Relaxed structures: PdAl2

In PdAl2, every Al atom was replaced by Mg or Hf. Each began in the structure of PdAl2, and the atoms and the lattice relaxed within its symmetry.

PdAl2 (Fm-3m), relaxed in rev-vdW-DF2 (VASP):
{"group": "Fm-3m", "cell": {"a": 5.919}, "sites": [["Al", "8c", 0.25, 0.25, 0.25], ["Pd", "4a", 0, 0, 0]]}

PdMg2 (Fm-3m), relaxed in PBE (our DFT code):
{"group": "Fm-3m", "cell": {"a": 6.322}, "sites": [["Mg", "8c", 0.25, 0.25, 0.25], ["Pd", "4a", 0, 0, 0]]}

PdMg2 (Fm-3m), relaxed in rev-vdW-DF2 (VASP):
{"group": "Fm-3m", "cell": {"a": 6.276}, "sites": [["Mg", "8c", 0.25, 0.25, 0.25], ["Pd", "4a", 0, 0, 0]]}

PdHf2 (Fm-3m), relaxed in PBE (our DFT code):
{"group": "Fm-3m", "cell": {"a": 6.455}, "sites": [["Hf", "8c", 0.25, 0.25, 0.25], ["Pd", "4a", 0, 0, 0]]}

PdHf2 (Fm-3m), relaxed in rev-vdW-DF2 (VASP):
{"group": "Fm-3m", "cell": {"a": 6.394}, "sites": [["Hf", "8c", 0.25, 0.25, 0.25], ["Pd", "4a", 0, 0, 0]]}

PdHf2 (Fm-3m), relaxed in PBEsol (CP2K):
{"group": "Fm-3m", "cell": {"a": 6.379}, "sites": [["Hf", "8c", 0.25, 0.25, 0.25], ["Pd", "4a", 0, 0, 0]]}

PdHf2 (Fm-3m), held on the lattice of PdAl2, relaxed in PBE (our DFT code):
{"group": "Fm-3m", "cell": {"a": 5.944}, "sites": [["Hf", "8c", 0.25, 0.25, 0.25], ["Pd", "4a", 0, 0, 0]]}

PdHf2 (Fm-3m), held on the lattice of PdAl2, relaxed in rev-vdW-DF2 (VASP):
{"group": "Fm-3m", "cell": {"a": 5.919}, "sites": [["Hf", "8c", 0.25, 0.25, 0.25], ["Pd", "4a", 0, 0, 0]]}

PdHf2 (Fm-3m), held on the lattice of PdAl2, relaxed in PBEsol (CP2K):
{"group": "Fm-3m", "cell": {"a": 5.91}, "sites": [["Hf", "8c", 0.25, 0.25, 0.25], ["Pd", "4a", 0, 0, 0]]}
